Relaxed structures: GeSb2Te4

In GeSb2Te4, one Te atom in 16 (next to 3 Sb) was replaced by P, S or I. All runs used one cell of 28 atoms, in which the atoms and the lattice relaxed.

GeSb2Te4 (R3m), relaxed in r2SCAN:
{"group": "R3m", "cell": {"a": 4.259, "c": 43.234}, "sites": [["Ge", "3a", 0, 0, 0.4275], ["Sb", "3a", 0, 0, 0.0023], ["Sb", "3a", 0, 0, 0.5758], ["Te", "3a", 0, 0, 0.1262], ["Te", "3a", 0, 0, 0.2895], ["Te", "3a", 0, 0, 0.7089], ["Te", "3a", 0, 0, 0.8697]]}

GeSb2Te4 (R3m), relaxed in PBE:
{"group": "R3m", "cell": {"a": 4.295, "c": 42.433}, "sites": [["Ge", "3a", 0, 0, 0.5714], ["Sb", "3a", 0, 0, 0.4258], ["Sb", "3a", 0, 0, 0.9976], ["Te", "3a", 0, 0, 0.1328], ["Te", "3a", 0, 0, 0.2899], ["Te", "3a", 0, 0, 0.711], ["Te", "3a", 0, 0, 0.8716]]}

P substituting for Te (next to 3 Sb) in GeSb2Te4 (R3m), 1 in 16, relaxed in r2SCAN:
{"group": "R3m", "cell": {"a": 8.427, "c": 42.691}, "sites": [["Ge", "3a", 0, 0, 0.4306], ["Ge", "9b", 0.0032, 0.5016, 0.4288], ["P", "3a", 0, 0, 0.8728], ["Sb", "3a", 0, 0, 0.0048], ["Sb", "3a", 0, 0, 0.5745], ["Sb", "9b", 0.0028, 0.5014, 0.0009], ["Sb", "9b", 0.0226, 0.5113, 0.571], ["Te", "3a", 0, 0, 0.1281], ["Te", "3a", 0, 0, 0.2906], ["Te", "3a", 0, 0, 0.7105], ["Te", "9b", 0.1671, 0.3342, 0.6223], ["Te", "9b", 0.1679, 0.3357, 0.0439], ["Te", "9b", 0.168, 0.3359, 0.4627], ["Te", "9b", 0.1688, 0.3377, 0.1997]]}

P substituting for Te (next to 3 Sb) in GeSb2Te4 (R3m), 1 in 16, relaxed in PBE:
{"group": "R3m", "cell": {"a": 8.494, "c": 42.091}, "sites": [["Ge", "3a", 0, 0, 0.4313], ["Ge", "9b", 0.0035, 0.5018, 0.4295], ["P", "3a", 0, 0, 0.8708], ["Sb", "3a", 0, 0, 0.0044], ["Sb", "3a", 0, 0, 0.5727], ["Sb", "9b", 0.0036, 0.5018, 0.0013], ["Sb", "9b", 0.0232, 0.5116, 0.5699], ["Te", "3a", 0, 0, 0.1297], ["Te", "3a", 0, 0, 0.2899], ["Te", "3a", 0, 0, 0.7115], ["Te", "9b", 0.167, 0.3341, 0.6221], ["Te", "9b", 0.1677, 0.3353, 0.045], ["Te", "9b", 0.168, 0.336, 0.4645], ["Te", "9b", 0.1684, 0.3367, 0.1976]]}

P substituting for Te (next to 3 Sb) in GeSb2Te4 (R3m), 1 in 16, relaxed in r2SCAN+rVV10:
{"group": "R3m", "cell": {"a": 8.386, "c": 41.75}, "sites": [["Ge", "3a", 0, 0, 0.4316], ["Ge", "9b", 0.0031, 0.5015, 0.4292], ["P", "3a", 0, 0, 0.8703], ["Sb", "3a", 0, 0, 0.0057], ["Sb", "3a", 0, 0, 0.5737], ["Sb", "9b", 0.0025, 0.5013, 0.0011], ["Sb", "9b", 0.022, 0.511, 0.5695], ["Te", "3a", 0, 0, 0.1295], ["Te", "3a", 0, 0, 0.2897], ["Te", "3a", 0, 0, 0.7117], ["Te", "9b", 0.1674, 0.3348, 0.6221], ["Te", "9b", 0.1682, 0.3363, 0.0454], ["Te", "9b", 0.1687, 0.3373, 0.4643], ["Te", "9b", 0.1688, 0.3375, 0.1976]]}

S substituting for Te (next to 3 Sb) in GeSb2Te4 (R3m), 1 in 16, relaxed in r2SCAN:
{"group": "R3m", "cell": {"a": 8.462, "c": 43.422}, "sites": [["Ge", "3a", 0, 0, 0.4277], ["Ge", "9b", 0.0008, 0.5004, 0.4275], ["S", "3a", 0, 0, 0.88], ["Sb", "3a", 0, 0, 0.5723], ["Sb", "3a", 0, 0, 0.9999], ["Sb", "9b", 0.0024, 0.5012, 0.0025], ["Sb", "9b", 0.0109, 0.5055, 0.5759], ["Te", "3a", 0, 0, 0.1262], ["Te", "3a", 0, 0, 0.2878], ["Te", "3a", 0, 0, 0.7089], ["Te", "9b", 0.0011, 0.5005, 0.7087], ["Te", "9b", 0.0014, 0.5007, 0.2891], ["Te", "9b", 0.0014, 0.5007, 0.8688], ["Te", "9b", 0.1676, 0.3352, 0.4598]]}

S substituting for Te (next to 3 Sb) in GeSb2Te4 (R3m), 1 in 16, relaxed in PBE:
{"group": "R3m", "cell": {"a": 8.526, "c": 42.908}, "sites": [["Ge", "3a", 0, 0, 0.5719], ["Ge", "9b", 0.167, 0.3339, 0.9053], ["S", "3a", 0, 0, 0.1214], ["Sb", "3a", 0, 0, 0.4283], ["Sb", "3a", 0, 0, 0.9994], ["Sb", "9b", 0.1677, 0.3354, 0.3309], ["Sb", "9b", 0.172, 0.344, 0.7585], ["Te", "3a", 0, 0, 0.2903], ["Te", "3a", 0, 0, 0.7126], ["Te", "3a", 0, 0, 0.8722], ["Te", "9b", 0.0014, 0.5007, 0.8722], ["Te", "9b", 0.1672, 0.3344, 0.6237], ["Te", "9b", 0.1674, 0.3348, 0.4662], ["Te", "9b", 0.1675, 0.3351, 0.0445]]}

S substituting for Te (next to 3 Sb) in GeSb2Te4 (R3m), 1 in 16, relaxed in r2SCAN+rVV10:
{"group": "R3m", "cell": {"a": 8.428, "c": 42.021}, "sites": [["Ge", "3a", 0, 0, 0.5703], ["Ge", "9b", 0.1673, 0.3346, 0.9047], ["S", "3a", 0, 0, 0.1237], ["Sb", "3a", 0, 0, 0.4289], ["Sb", "3a", 0, 0, 0.9987], ["Sb", "9b", 0.1677, 0.3353, 0.3307], ["Sb", "9b", 0.172, 0.3441, 0.7598], ["Te", "3a", 0, 0, 0.2895], ["Te", "3a", 0, 0, 0.7132], ["Te", "3a", 0, 0, 0.8716], ["Te", "9b", 0.0041, 0.5021, 0.8709], ["Te", "9b", 0.1668, 0.3336, 0.6227], ["Te", "9b", 0.1671, 0.3343, 0.4678], ["Te", "9b", 0.1673, 0.3345, 0.0448]]}

I substituting for Te (next to 3 Sb) in GeSb2Te4 (R3m), 1 in 16, relaxed in r2SCAN:
{"group": "R3m", "cell": {"a": 8.575, "c": 43.288}, "sites": [["Ge", "3a", 0, 0, 0.5748], ["Ge", "9b", 0.0017, 0.5009, 0.5733], ["I", "3a", 0, 0, 0.134], ["Sb", "3a", 0, 0, 0], ["Sb", "3a", 0, 0, 0.4248], ["Sb", "9b", 0.0031, 0.5016, 0.9958], ["Sb", "9b", 0.0097, 0.5049, 0.4216], ["Te", "3a", 0, 0, 0.2899], ["Te", "3a", 0, 0, 0.713], ["Te", "3a", 0, 0, 0.8746], ["Te", "9b", 0.1676, 0.3352, 0.2091], ["Te", "9b", 0.168, 0.3361, 0.0431], ["Te", "9b", 0.1681, 0.3361, 0.6248], ["Te", "9b", 0.1692, 0.3385, 0.4618]]}

I substituting for Te (next to 3 Sb) in GeSb2Te4 (R3m), 1 in 16, relaxed in PBE:
{"group": "R3m", "cell": {"a": 8.636, "c": 43.211}, "sites": [["Ge", "3a", 0, 0, 0.5749], ["Ge", "9b", 0.0023, 0.5012, 0.5736], ["I", "3a", 0, 0, 0.1337], ["Sb", "3a", 0, 0, 0.4247], ["Sb", "3a", 0, 0, 0.9994], ["Sb", "9b", 0.004, 0.502, 0.996], ["Sb", "9b", 0.0101, 0.505, 0.4218], ["Te", "3a", 0, 0, 0.2895], ["Te", "3a", 0, 0, 0.7126], ["Te", "3a", 0, 0, 0.8742], ["Te", "9b", 0.1675, 0.3349, 0.2089], ["Te", "9b", 0.1679, 0.3358, 0.6245], ["Te", "9b", 0.1681, 0.3362, 0.0432], ["Te", "9b", 0.1695, 0.3389, 0.4622]]}

I substituting for Te (next to 3 Sb) in GeSb2Te4 (R3m), 1 in 16, relaxed in r2SCAN+rVV10:
{"group": "R3m", "cell": {"a": 8.535, "c": 41.984}, "sites": [["Ge", "3a", 0, 0, 0.426], ["Ge", "9b", 0.1676, 0.3352, 0.7614], ["I", "3a", 0, 0, 0.864], ["Sb", "3a", 0, 0, 0.5727], ["Sb", "3a", 0, 0, 0.9999], ["Sb", "9b", 0.1682, 0.3364, 0.338], ["Sb", "9b", 0.1719, 0.3437, 0.9101], ["Te", "3a", 0, 0, 0.1278], ["Te", "3a", 0, 0, 0.2869], ["Te", "3a", 0, 0, 0.7119], ["Te", "9b", 0.003, 0.5015, 0.2894], ["Te", "9b", 0.0033, 0.5016, 0.1265], ["Te", "9b", 0.0034, 0.5017, 0.7102], ["Te", "9b", 0.0047, 0.5024, 0.8681]]}
